Relaxed structures: La2YAl3O9

In La2YAl3O9, every Y atom was replaced by Sc, Lu or Bi. Each began in the structure of La2YAl3O9, and the atoms and the lattice relaxed within its symmetry.

La2ScAl3O9 (P-3m1), unstable to distortion according to a learned potential, relaxed in PBE:
{"group": "P-3m1", "cell": {"a": 5.325, "c": 6.5}, "sites": [["Al", "1a", 0, 0, 0], ["Al", "2d", "1/3", "2/3", 0.6662], ["La", "2d", "1/3", "2/3", 0.1758], ["O", "3f", 0, 0.5, 0.5], ["O", "6i", 0.1636, 0.3272, 0.826], ["Sc", "1b", 0, 0, 0.5]]}

La2LuAl3O9 (P-3m1), unstable to distortion according to a learned potential, relaxed in r2SCAN:
{"group": "P-3m1", "cell": {"a": 5.3, "c": 6.477}, "sites": [["Al", "1a", 0, 0, 0], ["Al", "2d", "1/3", "2/3", 0.6658], ["La", "2d", "1/3", "2/3", 0.1717], ["Lu", "1b", 0, 0, 0.5], ["O", "3f", 0, 0.5, 0.5], ["O", "6i", 0.1641, 0.3283, 0.8274]]}

La2LuAl3O9 (P-3m1), unstable to distortion according to a learned potential, relaxed in PBE:
{"group": "P-3m1", "cell": {"a": 5.341, "c": 6.529}, "sites": [["Al", "1a", 0, 0, 0], ["Al", "2d", "1/3", "2/3", 0.6662], ["La", "2d", "1/3", "2/3", 0.1722], ["Lu", "1b", 0, 0, 0.5], ["O", "3f", 0, 0.5, 0.5], ["O", "6i", 0.1643, 0.3285, 0.8277]]}

La2BiAl3O9 (P-3m1), unstable to distortion according to a learned potential, relaxed in PBE:
{"group": "P-3m1", "cell": {"a": 5.384, "c": 6.592}, "sites": [["Al", "1a", 0, 0, 0], ["Al", "2d", "1/3", "2/3", 0.6673], ["Bi", "1b", 0, 0, 0.5], ["La", "2d", "1/3", "2/3", 0.1702], ["O", "3f", 0, 0.5, 0.5], ["O", "6i", 0.1668, 0.3336, 0.8335]]}

La2ScAl3O9 (P-3m1), held on the lattice of La2YAl3O9, relaxed in r2SCAN:
{"group": "P-3m1", "cell": {"a": 5.31, "c": 6.496}, "sites": [["Al", "1a", 0, 0, 0], ["Al", "2d", "1/3", "2/3", 0.6658], ["La", "2d", "1/3", "2/3", 0.1753], ["O", "3f", 0, 0.5, 0.5], ["O", "6i", 0.1636, 0.3272, 0.8259], ["Sc", "1b", 0, 0, 0.5]]}

La2ScAl3O9 (P-3m1), held on the lattice of La2YAl3O9, relaxed in PBE:
{"group": "P-3m1", "cell": {"a": 5.349, "c": 6.543}, "sites": [["Al", "1a", 0, 0, 0], ["Al", "2d", "1/3", "2/3", 0.6665], ["La", "2d", "1/3", "2/3", 0.1766], ["O", "3f", 0, 0.5, 0.5], ["O", "6i", 0.1637, 0.3273, 0.8261], ["Sc", "1b", 0, 0, 0.5]]}
